Relaxed structures: Ba8V7O22

In Ba8V7O22, one V atom in 7 (site 4 of 4) was replaced by Ti or Mo. All runs used one cell of 37 atoms, in which the atoms and the lattice relaxed.

Ba8V7O22 (R-3m), spin-polarized, relaxed in r2SCAN:
{"group": "R-3m", "cell": {"a": 5.776, "c": 57.454}, "sites": [["Ba", "6c", 0, 0, 0.1054], ["Ba", "6c", 0, 0, 0.1811], ["Ba", "6c", 0, 0, 0.3183], ["Ba", "6c", 0, 0, 0.3885], ["O", "6c", 0, 0, 0.2268], ["O", "6c", 0, 0, 0.436], ["O", "18h", 0.0051, 0.5025, 0.3989], ["O", "18h", 0.0101, 0.505, 0.1911], ["O", "18h", 0.0304, 0.5152, 0.6884], ["V", "3a", 0, 0, 0], ["V", "6c", 0, 0, 0.0445], ["V", "6c", 0, 0, 0.2565], ["V", "6c", 0, 0, 0.4654]]}

Ba8V7O22 (R-3m), spin-polarized, relaxed in PBEsol (doubtful):
{"group": "R-3m", "cell": {"a": 5.728, "c": 56.547}, "sites": [["Ba", "6c", 0, 0, 0.1049], ["Ba", "6c", 0, 0, 0.1812], ["Ba", "6c", 0, 0, 0.318], ["Ba", "6c", 0, 0, 0.3885], ["O", "6c", 0, 0, 0.2269], ["O", "6c", 0, 0, 0.4354], ["O", "18h", 0.0017, 0.5008, 0.3977], ["O", "18h", 0.0073, 0.5036, 0.1912], ["O", "18h", 0.0258, 0.5129, 0.6878], ["V", "3a", 0, 0, 0], ["V", "6c", 0, 0, 0.0434], ["V", "6c", 0, 0, 0.2571], ["V", "6c", 0, 0, 0.4653]]}

Ti substituting for V (site 4 of 4) in Ba8V7O22 (R-3m), 1 in 7, spin-polarized, relaxed in r2SCAN:
37
Lattice="-5.8035 0 0 2.9017 -5.0259 0 2.9017 1.6753 19.1443" pbc="T T T"
V 0 0 0.001
Ba 0 -3.351 0.898
O -2.902 -3.524 1.2
O -4.503 -0.751 1.2
O -1.301 -0.751 1.2
V 0 0 2.533
Ba -2.902 -1.675 3.272
O -1.406 -4.162 3.677
O 1.406 -4.162 3.677
O 0 -1.727 3.677
V 0 -3.351 4.349
O -2.902 -1.675 5.754
O 0 -3.351 6.012
Ba 0 0 6.199
Ti -2.902 -1.675 7.566
O 2.902 -3.364 8.201
O -1.439 -0.831 8.201
O 1.439 -0.831 8.201
Ba 0 -3.351 8.726
Ba 0 0 10.263
O -1.501 -2.484 11.038
O 1.501 -2.484 11.038
O -2.902 -0.058 11.038
V 2.902 -1.675 11.599
Ba 0 -3.351 13.027
O 0 0 13.105
O 2.902 -1.675 13.309
V 0 0 14.77
O 0 -1.635 15.424
O -1.416 0.817 15.424
O 1.416 0.817 15.424
Ba 2.902 -1.675 15.949
V 0 -3.351 16.599
O 1.306 -2.596 17.922
O 4.497 -2.596 17.922
O 2.902 0.167 17.922
Ba 0 0 18.282

Ti substituting for V (site 4 of 4) in Ba8V7O22 (R-3m), 1 in 7, spin-polarized, relaxed in PBEsol (doubtful):
37
Lattice="-5.7478 0 0 2.8739 -4.9778 0 2.8739 1.6593 18.8936" pbc="T T T"
Ba 0 -3.319 0.895
O -2.874 -3.465 1.176
O -4.438 -0.756 1.176
O -1.31 -0.756 1.176
V 0 0 2.436
Ba -2.874 -1.659 3.218
O -1.413 -4.134 3.563
O 1.413 -4.134 3.563
O 0 -1.687 3.563
V 0 -3.319 4.257
O -2.874 -1.659 5.662
O 0 -3.319 5.925
Ba 0 0 6.104
Ti -2.874 -1.659 7.468
O 2.874 -3.346 8.098
O -1.414 -0.816 8.098
O 1.413 -0.816 8.098
Ba 0 -3.319 8.607
Ba 0 0 10.142
O -1.472 -2.469 10.89
O 1.472 -2.469 10.89
O -2.874 -0.04 10.89
V 2.874 -1.659 11.446
Ba 0 -3.319 12.878
O 0 0 12.945
O 2.874 -1.659 13.155
V 0 0 14.616
O 0 -1.644 15.287
O -1.423 0.822 15.287
O 1.423 0.822 15.287
Ba 2.874 -1.659 15.733
V 0 -3.319 16.451
O 1.318 -2.558 17.693
O 4.43 -2.558 17.693
O 2.874 0.138 17.693
Ba 0 0 18.034
V 0 -3.319 18.885

Mo substituting for V (site 4 of 4) in Ba8V7O22 (R-3m), 1 in 7, spin-polarized, relaxed in r2SCAN:
37
Lattice="-5.7982 0 0 2.8991 -5.0214 0 2.8991 1.6738 19.207" pbc="T T T"
Ba 0 -3.348 0.852
O -2.899 -3.507 1.24
O -4.487 -0.757 1.24
O -1.311 -0.757 1.24
V 0 0 2.557
Ba -2.899 -1.674 3.119
O -1.431 -4.174 3.775
O 1.431 -4.174 3.775
O 0 -1.695 3.775
V 0 -3.348 4.436
O -2.899 -1.674 5.797
Ba 0 0 5.987
O 0 -3.348 6.173
Mo -2.899 -1.674 7.582
O 2.899 -3.371 8.228
O -1.429 -0.825 8.228
O 1.429 -0.825 8.228
Ba 0 -3.348 8.828
Ba 0 0 10.492
O -1.498 -2.483 11.022
O 1.498 -2.483 11.022
O -2.899 -0.056 11.022
V 2.899 -1.674 11.61
O 0 0 13.082
Ba 0 -3.348 13.164
O 2.899 -1.674 13.295
V 0 0 14.791
O 0 -1.649 15.436
O -1.428 0.825 15.436
O 1.428 0.825 15.436
Ba 2.899 -1.674 16.041
V 0 -3.348 16.645
O 1.316 -2.588 17.948
O 4.482 -2.588 17.948
O 2.899 0.154 17.948
Ba 0 0 18.339
V 0 -3.348 19.196

Mo substituting for V (site 4 of 4) in Ba8V7O22 (R-3m), 1 in 7, spin-polarized, relaxed in PBEsol (doubtful):
37
Lattice="-5.7489 0 0 2.8745 -4.9787 0 2.8745 1.6596 18.9084" pbc="T T T"
Ba 0 -3.319 0.853
O -2.874 -3.455 1.185
O -4.429 -0.762 1.185
O -1.32 -0.762 1.185
V 0 0 2.457
Ba -2.874 -1.66 3.064
O -1.429 -4.144 3.652
O 1.429 -4.144 3.652
O 0 -1.669 3.652
V 0 -3.319 4.328
O -2.874 -1.66 5.67
Ba 0 0 5.867
O 0 -3.319 6.066
Mo -2.874 -1.66 7.455
O 2.874 -3.356 8.096
O -1.406 -0.812 8.096
O 1.406 -0.812 8.096
Ba 0 -3.319 8.691
Ba 0 0 10.34
O -1.472 -2.469 10.854
O 1.472 -2.469 10.854
O -2.874 -0.04 10.854
V 2.874 -1.66 11.441
O 0 0 12.889
Ba 0 -3.319 12.986
O 2.874 -1.66 13.129
V 0 0 14.603
O 0 -1.652 15.264
O -1.43 0.826 15.264
O 1.43 0.826 15.264
Ba 2.874 -1.66 15.785
V 0 -3.319 16.447
O 1.326 -2.553 17.704
O 4.423 -2.553 17.704
O 2.874 0.128 17.704
Ba 0 0 18.034
V 0 -3.319 18.891
